Relaxed structures: SiSn

Films of SiSn with (010) faces were cut to different thicknesses. Hydrogen caps every broken bond. Indices refer to the conventional cell of the ordered crystal (Cm). The in-plane lattice was held at the bulk's, and all atoms relaxed.

SiSn (Cm), relaxed in PBEsol:
{"group": "Cm", "cell": {"a": 13.982, "b": 4.195, "c": 5.998, "beta": 114.93}, "sites": [["Si", "2a", 0.3365, 0.5, 0.0568], ["Si", "2a", 0.344, 0, 0.8584], ["Si", "2a", 0.4879, 0, 0.754], ["Sn", "2a", 0.1679, 0.5, 0.136], ["Sn", "2a", 0.177, 0, 0.4452], ["Sn", "2a", 0.4867, 0.5, 0.4996]]}

The (010) surface of SiSn (Cm), 4.2 Å film, hydrogen-capped, relaxed in PBEsol:
24
Lattice="12.6799 -0.0007 0 -0.0491 5.9981 0 0 0 17.9317" pbc="T T F"
H 6.642 0.98 6.347
H 3.886 3.692 6.347
H 10.584 0.812 6.551
H 8.429 3.471 6.732
H 1.843 0.994 6.892
H 0.205 3.693 6.893
Sn 6.488 0.026 7.778
Sn 4.031 4.614 7.802
Si 8.42 4.376 7.935
Sn 10.536 5.843 7.985
Si 1.963 0.064 8.072
Si 0.101 4.584 8.105
Si 6.465 1.584 9.827
Sn 4.22 2.845 9.947
Si 8.278 3.063 9.859
Si 2.104 1.378 9.997
Sn 10.395 1.614 10.13
Sn 0.124 3.026 10.153
H 6.569 0.693 11.038
H 8.159 3.993 11.039
H 2.113 0.473 11.2
H 4.219 3.812 11.381
H 10.251 0.693 11.585
H 0.278 3.979 11.585

The (010) surface of SiSn (Cm), 4.2 Å film, hydrogen-capped, relaxed in r2SCAN:
24
Lattice="12.7279 0.0025 0 -0.0477 6.0206 0 0 0 17.9317" pbc="T T F"
H 6.667 0.977 6.354
H 3.904 3.712 6.352
H 10.619 0.805 6.547
H 8.459 3.502 6.74
H 1.852 0.981 6.9
H 0.211 3.725 6.896
Sn 6.512 0.028 7.78
Sn 4.047 4.632 7.8
Si 8.452 4.395 7.935
Sn 10.577 5.866 7.978
Si 1.97 0.063 8.072
Si 0.104 4.604 8.099
Si 6.492 1.595 9.833
Si 8.31 3.074 9.859
Si 2.112 1.384 9.997
Sn 4.237 2.854 9.954
Sn 10.435 1.623 10.132
Sn 0.124 3.037 10.152
H 6.599 0.716 11.036
H 8.193 3.993 11.031
H 2.119 0.491 11.192
H 4.231 3.815 11.385
H 10.291 0.703 11.58
H 0.279 3.987 11.578

The (010) surface of SiSn (Cm), 6.3 Å film, hydrogen-capped, relaxed in PBEsol:
30
Lattice="12.6799 -0.0007 0 -0.0491 5.9981 0 0 0 20.0287" pbc="T T F"
H 10.426 0.679 6.354
H 3.986 3.742 6.35
H 6.687 1.023 6.523
H 0.274 3.747 6.714
H 1.95 1.056 6.902
H 8.267 3.398 6.9
Sn 4.048 4.615 7.843
Sn 10.51 5.805 7.843
Sn 6.496 0.052 7.943
Si 0.114 4.606 7.942
Si 1.98 0.08 8.052
Si 8.39 4.349 8.063
Si 2.066 1.353 10.014
Si 6.462 1.598 10.014
Sn 10.438 1.565 10.014
Sn 4.186 2.85 10.014
Sn 0.12 3.072 10.014
Si 8.315 3.055 10.014
Si 1.98 0.08 11.977
Si 8.39 4.349 11.966
Sn 6.496 0.052 12.086
Si 0.114 4.606 12.087
Sn 4.048 4.615 12.186
Sn 10.51 5.805 12.186
H 1.95 1.056 13.126
H 8.267 3.398 13.129
H 0.274 3.747 13.315
H 6.687 1.023 13.506
H 10.426 0.679 13.675
H 3.986 3.742 13.678

The (010) surface of SiSn (Cm), 6.3 Å film, hydrogen-capped, relaxed in r2SCAN:
30
Lattice="12.7279 0.0025 0 -0.0477 6.0206 0 0 0 20.0287" pbc="T T F"
H 3.998 3.763 6.346
H 10.469 0.673 6.351
H 6.709 1.015 6.519
H 0.276 3.777 6.719
H 1.952 1.041 6.908
H 8.307 3.433 6.904
Sn 4.064 4.632 7.833
Sn 10.552 5.83 7.837
Sn 6.519 0.053 7.936
Si 0.117 4.625 7.939
Si 1.986 0.077 8.05
Si 8.424 4.37 8.061
Si 2.075 1.357 10.014
Si 6.488 1.608 10.014
Sn 10.479 1.577 10.014
Sn 4.202 2.86 10.014
Sn 0.121 3.081 10.014
Si 8.347 3.068 10.014
Si 1.986 0.077 11.978
Si 8.424 4.37 11.968
Sn 6.519 0.053 12.093
Si 0.117 4.625 12.09
Sn 4.064 4.632 12.196
Sn 10.552 5.83 12.192
H 1.952 1.041 13.121
H 8.307 3.433 13.125
H 0.276 3.777 13.31
H 6.709 1.015 13.509
H 10.469 0.673 13.678
H 3.998 3.763 13.682

The (010) surface of SiSn (Cm), 8.4 Å film, hydrogen-capped, relaxed in PBEsol:
36
Lattice="12.6799 -0.0007 0 -0.0491 5.9981 0 0 0 22.1258" pbc="T T F"
H 10.437 0.605 6.296
H 3.927 3.83 6.276
H 6.718 0.993 6.485
H 0.317 3.745 6.745
H 1.917 1.111 7.003
H 8.272 3.355 6.96
Sn 4.032 4.639 7.803
Sn 10.515 5.787 7.817
Sn 6.505 0.044 7.917
Si 0.127 4.602 7.971
Si 1.969 0.096 8.119
Si 8.393 4.343 8.094
Sn 4.186 2.845 9.949
Si 6.463 1.6 9.98
Sn 10.437 1.568 9.972
Si 2.068 1.348 10.099
Sn 0.119 3.075 10.053
Si 8.314 3.058 10.055
Si 8.383 4.347 12.027
Si 1.998 0.06 12.07
Sn 6.483 0.076 12.072
Si 0.099 4.599 12.146
Sn 4.072 4.567 12.153
Sn 10.501 5.843 12.177
Si 2.078 1.344 14.031
Si 8.284 3.095 14.007
Si 6.491 1.603 14.155
Sn 0.141 3.043 14.209
Sn 10.397 1.639 14.323
Sn 4.2 2.789 14.309
H 8.233 4.11 15.123
H 1.957 0.357 15.166
H 6.682 0.745 15.381
H 0.354 3.992 15.641
H 4.072 3.605 15.83
H 10.292 0.831 15.85

The (010) surface of SiSn (Cm), 8.4 Å film, hydrogen-capped, relaxed in r2SCAN:
36
Lattice="12.7279 0.0025 0 -0.0477 6.0206 0 0 0 22.1258" pbc="T T F"
H 10.481 0.603 6.292
H 3.939 3.85 6.268
H 6.738 0.984 6.475
H 0.317 3.776 6.749
H 1.92 1.094 7.005
H 8.315 3.393 6.957
Sn 4.047 4.654 7.789
Sn 10.558 5.814 7.809
Sn 6.528 0.044 7.905
Si 0.129 4.622 7.966
Si 1.975 0.092 8.115
Si 8.428 4.365 8.088
Sn 4.202 2.854 9.945
Si 6.49 1.609 9.975
Sn 10.478 1.579 9.971
Si 2.076 1.352 10.097
Sn 0.12 3.086 10.052
Si 8.346 3.072 10.05
Si 8.416 4.363 12.029
Si 2.005 0.06 12.076
Sn 6.508 0.077 12.074
Si 0.102 4.618 12.151
Sn 4.09 4.588 12.155
Sn 10.542 5.866 12.181
Si 2.088 1.354 14.038
Si 8.315 3.104 14.011
Si 6.517 1.613 14.159
Sn 0.14 3.053 14.221
Sn 10.435 1.645 14.337
Sn 4.218 2.803 14.317
H 8.26 4.105 15.121
H 1.975 0.382 15.169
H 6.705 0.767 15.377
H 0.35 3.993 15.65
H 4.094 3.612 15.834
H 10.326 0.841 15.858
